Relaxed structures: Mn

The crystal structure of Mn at 10 GPa was changed from P63/mmc to bcc, hcp or fcc. The composition was held, and the atoms and the lattice relaxed at 10 GPa within each structure's symmetry.

Mn (P63/mmc), at 10 GPa, started as P63/mmc, relaxed in PBEsol (VASP):
{"group": "P6_3/mmc", "cell": {"a": 2.429, "c": 11.768}, "sites": [["Mn", "2b", 0, 0, 0.25], ["Mn", "4f", "1/3", "2/3", 0.0831]]}

Mn (P63/mmc), at 10 GPa, started as P63/mmc, relaxed in WC (Quantum ESPRESSO):
{"group": "P6_3/mmc", "cell": {"a": 2.432, "c": 11.791}, "sites": [["Mn", "2b", 0, 0, 0.25], ["Mn", "4f", "1/3", "2/3", 0.0832]]}

Mn (P63/mmc), at 10 GPa, started as P63/mmc, relaxed in MS1 (VASP):
{"group": "P6_3/mmc", "cell": {"a": 2.42, "c": 11.777}, "sites": [["Mn", "2b", 0, 0, 0.25], ["Mn", "4f", "1/3", "2/3", 0.083]]}

Mn (P63/mmc), at 10 GPa, started as P63/mmc, relaxed in LDA (SIESTA):
{"group": "P6_3/mmc", "cell": {"a": 2.412, "c": 11.675}, "sites": [["Mn", "2b", 0, 0, 0.25], ["Mn", "4f", "1/3", "2/3", 0.0831]]}

Mn (Im-3m), at 10 GPa, spin-polarized, relaxed in PBEsol (VASP):
{"group": "Im-3m", "cell": {"a": 2.725}, "sites": [["Mn", "2a", 0, 0, 0]]}

Mn (Im-3m), at 10 GPa, spin-polarized, relaxed in WC (Quantum ESPRESSO):
{"group": "Im-3m", "cell": {"a": 2.73}, "sites": [["Mn", "2a", 0, 0, 0]]}

Mn (Im-3m), at 10 GPa, spin-polarized, relaxed in MS1 (VASP):
{"group": "Im-3m", "cell": {"a": 2.715}, "sites": [["Mn", "2a", 0, 0, 0]]}

Mn (Im-3m), at 10 GPa, spin-polarized, relaxed in LDA (SIESTA):
{"group": "Im-3m", "cell": {"a": 2.704}, "sites": [["Mn", "2a", 0, 0, 0]]}

Mn (Fm-3m), at 10 GPa, relaxed in PBEsol (VASP):
{"group": "Fm-3m", "cell": {"a": 3.425}, "sites": [["Mn", "4a", 0, 0, 0]]}

Mn (Fm-3m), at 10 GPa, relaxed in WC (Quantum ESPRESSO):
{"group": "Fm-3m", "cell": {"a": 3.43}, "sites": [["Mn", "4a", 0, 0, 0]]}

Mn (Fm-3m), at 10 GPa, relaxed in MS1 (VASP):
{"group": "Fm-3m", "cell": {"a": 3.422}, "sites": [["Mn", "4a", 0, 0, 0]]}

Mn (Fm-3m), at 10 GPa, relaxed in LDA (SIESTA):
{"group": "Fm-3m", "cell": {"a": 3.399}, "sites": [["Mn", "4a", 0, 0, 0]]}
